Trigonal YLaAl2O6 from first principles

This crystal was built from YLuAl2O6 (P-3m1; itself made from LuAlO3 by substitution) by replacing Lu by La.

Method
VASP relaxed the cell in PBE, with PBE PAW potentials (O, Al, Y_sv, La), a 520 eV cutoff, Gaussian smearing of 0.02 eV. That geometry also served for the hybrid HSE06@PBE (GPAW). A copy was also relaxed with the machine-learned potential SevenNet-0+D3(BJ).

Computing times, on virtual CPUs of a shared server
Method | k-points | One run
PBE (VASP) | 8×8×2 | not given
revTPSS (VASP) | 8×8×2 | not given
HSE06@PBE (GPAW) | 5×5×1 | 4.2 min on 2 CPUs
SevenNet-0+D3(BJ) | n/a | under 1 s on 1 CPU
One run is the wall time to compute the 10-atom cell from scratch, at fixed geometry with those k-points, plus any analysis of its bands, orbitals and charges, which differs between methods.

A machine-learned potential finds that this structure, once disturbed, distorts and gains at least 62 meV per atom.

Properties
Property | Method and value
Band gap (eV) | PBE gives 3.41, HSE06@PBE gives 5.03
Formation energy (eV/atom) | PBE gives −3.161, SevenNet-0+D3(BJ) gives −3.254
Volume per atom (Å³) | PBE gives 12.86, SevenNet-0+D3(BJ) gives 12.68
Bulk modulus (GPa) | SevenNet-0+D3(BJ) gives 162

In PBE the gap is indirect; the valence edge is mainly O p; the conduction edge is mainly O s and Al s.

Stability
At 0 K, PBE finds no imaginary vibration at the zone centre, though SevenNet-0+D3(BJ) finds it unstable, with imaginary vibration in a supercell of 40 atoms (down to 71i cm⁻¹).

Structure
data_YLaAl2O6
_symmetry_space_group_name_H-M 'P-3m1'
_symmetry_Int_Tables_number 164
_cell_length_a 3.608
_cell_length_b 3.608
_cell_length_c 11.412
_cell_angle_alpha 90
_cell_angle_beta 90
_cell_angle_gamma 120
loop_
_atom_site_label
_atom_site_fract_x
_atom_site_fract_y
_atom_site_fract_z
O1 0.3333 0.6667 0.4151
O2 0.3333 0.6667 0.1005
O3 0 0 0.2592
Al1 0.3333 0.6667 0.2586
Y1 0 0 0.5
La1 0 0 0